Relaxed structures: Cd3ZnS4

In Cd3ZnS4, every Zn atom was replaced by Mg, Sn, Hg or Pb. Each began in the structure of Cd3ZnS4, and the atoms and the lattice relaxed within its symmetry.

Cd3ZnS4 (Cmmm), unstable to distortion according to a learned potential, relaxed in PBEsol (VASP):
{"group": "Cmmm", "cell": {"a": 7.565, "b": 10.616, "c": 3.788}, "sites": [["Cd", "2d", 0, 0, 0.5], ["Cd", "4e", 0.25, 0.25, 0], ["S", "4g", 0.2432, 0, 0], ["S", "4j", 0, 0.2775, 0.5], ["Zn", "2c", 0, 0.5, 0.5]]}

Cd3MgS4 (Cmmm), relaxed in PBEsol (VASP):
{"group": "Cmmm", "cell": {"a": 7.577, "b": 10.717, "c": 3.79}, "sites": [["Cd", "2d", 0, 0, 0.5], ["Cd", "4e", 0.25, 0.25, 0], ["Mg", "2c", 0, 0.5, 0.5], ["S", "4g", 0.2424, 0.5, 0], ["S", "4j", 0, 0.2532, 0.5]]}

Cd3HgS4 (Cmmm), unstable to distortion according to a learned potential, relaxed in PBEsol (VASP):
{"group": "Cmmm", "cell": {"a": 7.86, "b": 10.673, "c": 3.857}, "sites": [["Cd", "2d", 0, 0, 0.5], ["Cd", "4e", 0.25, 0.25, 0], ["Hg", "2c", 0, 0.5, 0.5], ["S", "4g", 0.2261, 0, 0], ["S", "4j", 0, 0.2669, 0.5]]}

Cd3PbS4 (Cmmm), unstable to distortion according to a learned potential, relaxed in PBEsol (VASP):
{"group": "Cmmm", "cell": {"a": 7.825, "b": 11.035, "c": 3.916}, "sites": [["Cd", "2d", 0, 0, 0.5], ["Cd", "4e", 0.25, 0.25, 0], ["Pb", "2c", 0, 0.5, 0.5], ["S", "4g", 0.2329, 0, 0], ["S", "4j", 0, 0.241, 0.5]]}

Cd3SnS4 (Cmmm), held on the lattice of Cd3ZnS4, relaxed in PBEsol (VASP):
{"group": "Cmmm", "cell": {"a": 7.565, "b": 10.614, "c": 3.788}, "sites": [["Cd", "2d", 0, 0, 0.5], ["Cd", "4e", 0.25, 0.25, 0], ["S", "4g", 0.2414, 0, 0], ["S", "4j", 0, 0.2449, 0.5], ["Sn", "2c", 0, 0.5, 0.5]]}
